Relaxed structures: CdHg2Te3

In CdHg2Te3, every Cd atom was replaced by Mg, Zn or Pb. Each began in the structure of CdHg2Te3, and the atoms and the lattice relaxed within its symmetry.

MgHg2Te3 (Cmc21), relaxed in PBEsol (VASP):
{"group": "Cmc2_1", "cell": {"a": 13.736, "b": 7.934, "c": 7.531}, "sites": [["Hg", "8b", 0.1671, 0.3315, 0.5], ["Mg", "4a", 0, 0.1661, 0.9988], ["Te", "4a", 0, 0.163, 0.6284], ["Te", "8b", 0.165, 0.3334, 0.125]]}

ZnHg2Te3 (Cmc21), relaxed in PBEsol (VASP):
{"group": "Cmc2_1", "cell": {"a": 13.452, "b": 7.78, "c": 7.38}, "sites": [["Hg", "8b", 0.1635, 0.3306, 0.4992], ["Te", "4a", 0, 0.1494, 0.643], ["Te", "8b", 0.1585, 0.3249, 0.1172], ["Zn", "4a", 0, 0.1608, 0.0012]]}

Hg2PbTe3 (Cmc21), relaxed in PBEsol (VASP):
{"group": "Cmc2_1", "cell": {"a": 14.031, "b": 8.719, "c": 7.428}, "sites": [["Hg", "8b", 0.1722, 0.3289, 0.0032], ["Pb", "4a", 0, 0.1721, 0.4739], ["Te", "4a", 0, 0.1943, 0.8843], ["Te", "8b", 0.1797, 0.3621, 0.3791]]}

ZnHg2Te3 (Cmc21), held on the lattice of CdHg2Te3, relaxed in r2SCAN (VASP):
{"group": "Cmc2_1", "cell": {"a": 13.914, "b": 8.034, "c": 7.621}, "sites": [["Hg", "8b", 0.1636, 0.3313, 0.0005], ["Te", "4a", 0, 0.1497, 0.8576], ["Te", "8b", 0.1583, 0.3241, 0.383], ["Zn", "4a", 0, 0.1603, 0.4984]]}

ZnHg2Te3 (Cmc21), held on the lattice of CdHg2Te3, relaxed in PBEsol (VASP):
{"group": "Cmc2_1", "cell": {"a": 13.785, "b": 7.959, "c": 7.549}, "sites": [["Hg", "8b", 0.1636, 0.3309, 0.4992], ["Te", "4a", 0, 0.1503, 0.6419], ["Te", "8b", 0.1587, 0.3248, 0.1174], ["Zn", "4a", 0, 0.1611, 0.002]]}
